Relaxed structures: ZrPd3Au2

Biaxial strain was applied to ZrPd3Au2 in the (001) plane. Positive strain is tensile. Indices refer to the conventional cell of the ordered crystal (Cmmm). On the tetragonal axes of the simpler crystal in which Zr and Au aren't told apart, (001) is of the type {001}. The atoms and the rest of the lattice relaxed, so that the only stress is the imposed one.

ZrPd3Au2 (Cmmm), relaxed in OFR2 (VASP):
{"group": "Cmmm", "cell": {"a": 4.056, "b": 12.295, "c": 3.906}, "sites": [["Au", "4i", 0, 0.336, 0], ["Pd", "2c", 0, 0.5, 0.5], ["Pd", "4j", 0, 0.1639, 0.5], ["Zr", "2a", 0, 0, 0]]}

ZrPd3Au2 (Cmmm), -2% biaxial strain in the (001) plane, relaxed in r2SCAN (our DFT code):
{"group": "Cmmm", "cell": {"a": 4.004, "b": 12.135, "c": 4.019}, "sites": [["Au", "4i", 0, 0.3357, 0], ["Pd", "2c", 0, 0.5, 0.5], ["Pd", "4j", 0, 0.1641, 0.5], ["Zr", "2a", 0, 0, 0]]}

ZrPd3Au2 (Cmmm), -2% biaxial strain in the (001) plane, relaxed in PBEsol (our DFT code):
{"group": "Cmmm", "cell": {"a": 3.963, "b": 12.019, "c": 3.993}, "sites": [["Au", "4i", 0, 0.3356, 0], ["Pd", "2c", 0, 0.5, 0.5], ["Pd", "4j", 0, 0.1649, 0.5], ["Zr", "2a", 0, 0, 0]]}

ZrPd3Au2 (Cmmm), -2% biaxial strain in the (001) plane, relaxed in OFR2 (VASP):
{"group": "Cmmm", "cell": {"a": 3.975, "b": 12.049, "c": 4.001}, "sites": [["Au", "4i", 0, 0.3356, 0], ["Pd", "2c", 0, 0.5, 0.5], ["Pd", "4j", 0, 0.1646, 0.5], ["Zr", "2a", 0, 0, 0]]}

ZrPd3Au2 (Cmmm), -2% biaxial strain in the (001) plane, relaxed in HSE06 (our DFT code):
{"group": "Cmmm", "cell": {"a": 4.008, "b": 12.139, "c": 3.995}, "sites": [["Au", "4i", 0, 0.3357, 0], ["Pd", "2c", 0, 0.5, 0.5], ["Pd", "4j", 0, 0.1636, 0.5], ["Zr", "2a", 0, 0, 0]]}

ZrPd3Au2 (Cmmm), -1% biaxial strain in the (001) plane, relaxed in r2SCAN (our DFT code):
{"group": "Cmmm", "cell": {"a": 4.044, "b": 12.259, "c": 3.972}, "sites": [["Au", "4i", 0, 0.3358, 0], ["Pd", "2c", 0, 0.5, 0.5], ["Pd", "4j", 0, 0.1637, 0.5], ["Zr", "2a", 0, 0, 0]]}

ZrPd3Au2 (Cmmm), -1% biaxial strain in the (001) plane, relaxed in PBEsol (our DFT code):
{"group": "Cmmm", "cell": {"a": 4.003, "b": 12.142, "c": 3.947}, "sites": [["Au", "4i", 0, 0.3358, 0], ["Pd", "2c", 0, 0.5, 0.5], ["Pd", "4j", 0, 0.1646, 0.5], ["Zr", "2a", 0, 0, 0]]}

ZrPd3Au2 (Cmmm), -1% biaxial strain in the (001) plane, relaxed in OFR2 (VASP):
{"group": "Cmmm", "cell": {"a": 4.015, "b": 12.172, "c": 3.954}, "sites": [["Au", "4i", 0, 0.3358, 0], ["Pd", "2c", 0, 0.5, 0.5], ["Pd", "4j", 0, 0.1643, 0.5], ["Zr", "2a", 0, 0, 0]]}

ZrPd3Au2 (Cmmm), -1% biaxial strain in the (001) plane, relaxed in HSE06 (our DFT code):
{"group": "Cmmm", "cell": {"a": 4.049, "b": 12.263, "c": 3.953}, "sites": [["Au", "4i", 0, 0.3357, 0], ["Pd", "2c", 0, 0.5, 0.5], ["Pd", "4j", 0, 0.1631, 0.5], ["Zr", "2a", 0, 0, 0]]}

ZrPd3Au2 (Cmmm), +1% biaxial strain in the (001) plane, relaxed in r2SCAN (our DFT code):
{"group": "Cmmm", "cell": {"a": 4.126, "b": 12.507, "c": 3.879}, "sites": [["Au", "4i", 0, 0.3361, 0], ["Pd", "2c", 0, 0.5, 0.5], ["Pd", "4j", 0, 0.1628, 0.5], ["Zr", "2a", 0, 0, 0]]}

ZrPd3Au2 (Cmmm), +1% biaxial strain in the (001) plane, relaxed in PBEsol (our DFT code):
{"group": "Cmmm", "cell": {"a": 4.084, "b": 12.387, "c": 3.855}, "sites": [["Au", "4i", 0, 0.3361, 0], ["Pd", "2c", 0, 0.5, 0.5], ["Pd", "4j", 0, 0.1641, 0.5], ["Zr", "2a", 0, 0, 0]]}

ZrPd3Au2 (Cmmm), +1% biaxial strain in the (001) plane, relaxed in OFR2 (VASP):
{"group": "Cmmm", "cell": {"a": 4.097, "b": 12.418, "c": 3.86}, "sites": [["Au", "4i", 0, 0.3361, 0], ["Pd", "2c", 0, 0.5, 0.5], ["Pd", "4j", 0, 0.1636, 0.5], ["Zr", "2a", 0, 0, 0]]}

ZrPd3Au2 (Cmmm), +1% biaxial strain in the (001) plane, relaxed in HSE06 (our DFT code):
{"group": "Cmmm", "cell": {"a": 4.13, "b": 12.511, "c": 3.864}, "sites": [["Au", "4i", 0, 0.3357, 0], ["Pd", "2c", 0, 0.5, 0.5], ["Pd", "4j", 0, 0.1618, 0.5], ["Zr", "2a", 0, 0, 0]]}

ZrPd3Au2 (Cmmm), +2% biaxial strain in the (001) plane, relaxed in r2SCAN (our DFT code):
{"group": "Cmmm", "cell": {"a": 4.167, "b": 12.63, "c": 3.833}, "sites": [["Au", "4i", 0, 0.3361, 0], ["Pd", "2c", 0, 0.5, 0.5], ["Pd", "4j", 0, 0.1624, 0.5], ["Zr", "2a", 0, 0, 0]]}

ZrPd3Au2 (Cmmm), +2% biaxial strain in the (001) plane, relaxed in PBEsol (our DFT code):
{"group": "Cmmm", "cell": {"a": 4.124, "b": 12.51, "c": 3.808}, "sites": [["Au", "4i", 0, 0.3362, 0], ["Pd", "2c", 0, 0.5, 0.5], ["Pd", "4j", 0, 0.1638, 0.5], ["Zr", "2a", 0, 0, 0]]}

ZrPd3Au2 (Cmmm), +2% biaxial strain in the (001) plane, relaxed in OFR2 (VASP):
{"group": "Cmmm", "cell": {"a": 4.137, "b": 12.541, "c": 3.814}, "sites": [["Au", "4i", 0, 0.3362, 0], ["Pd", "2c", 0, 0.5, 0.5], ["Pd", "4j", 0, 0.1632, 0.5], ["Zr", "2a", 0, 0, 0]]}

ZrPd3Au2 (Cmmm), +2% biaxial strain in the (001) plane, relaxed in HSE06 (our DFT code):
{"group": "Cmmm", "cell": {"a": 4.171, "b": 12.635, "c": 3.816}, "sites": [["Au", "4i", 0, 0.3356, 0], ["Pd", "2c", 0, 0.5, 0.5], ["Pd", "4j", 0, 0.1611, 0.5], ["Zr", "2a", 0, 0, 0]]}

ZrPd3Au2 (Cmmm), +2% biaxial strain in the (001) plane, other dimensions held, relaxed in r2SCAN (our DFT code):
{"group": "Cmmm", "cell": {"a": 4.167, "b": 12.63, "c": 3.925}, "sites": [["Au", "4i", 0, 0.3365, 0], ["Pd", "2c", 0, 0.5, 0.5], ["Pd", "4j", 0, 0.1619, 0.5], ["Zr", "2a", 0, 0, 0]]}

ZrPd3Au2 (Cmmm), +2% biaxial strain in the (001) plane, other dimensions held, relaxed in PBEsol (our DFT code):
{"group": "Cmmm", "cell": {"a": 4.124, "b": 12.51, "c": 3.901}, "sites": [["Au", "4i", 0, 0.3364, 0], ["Pd", "2c", 0, 0.5, 0.5], ["Pd", "4j", 0, 0.1634, 0.5], ["Zr", "2a", 0, 0, 0]]}

ZrPd3Au2 (Cmmm), +2% biaxial strain in the (001) plane, other dimensions held, relaxed in OFR2 (VASP):
{"group": "Cmmm", "cell": {"a": 4.137, "b": 12.541, "c": 3.906}, "sites": [["Au", "4i", 0, 0.3365, 0], ["Pd", "2c", 0, 0.5, 0.5], ["Pd", "4j", 0, 0.1627, 0.5], ["Zr", "2a", 0, 0, 0]]}

ZrPd3Au2 (Cmmm), +2% biaxial strain in the (001) plane, other dimensions held, relaxed in HSE06 (our DFT code):
{"group": "Cmmm", "cell": {"a": 4.171, "b": 12.635, "c": 3.909}, "sites": [["Au", "4i", 0, 0.3361, 0], ["Pd", "2c", 0, 0.5, 0.5], ["Pd", "4j", 0, 0.1607, 0.5], ["Zr", "2a", 0, 0, 0]]}
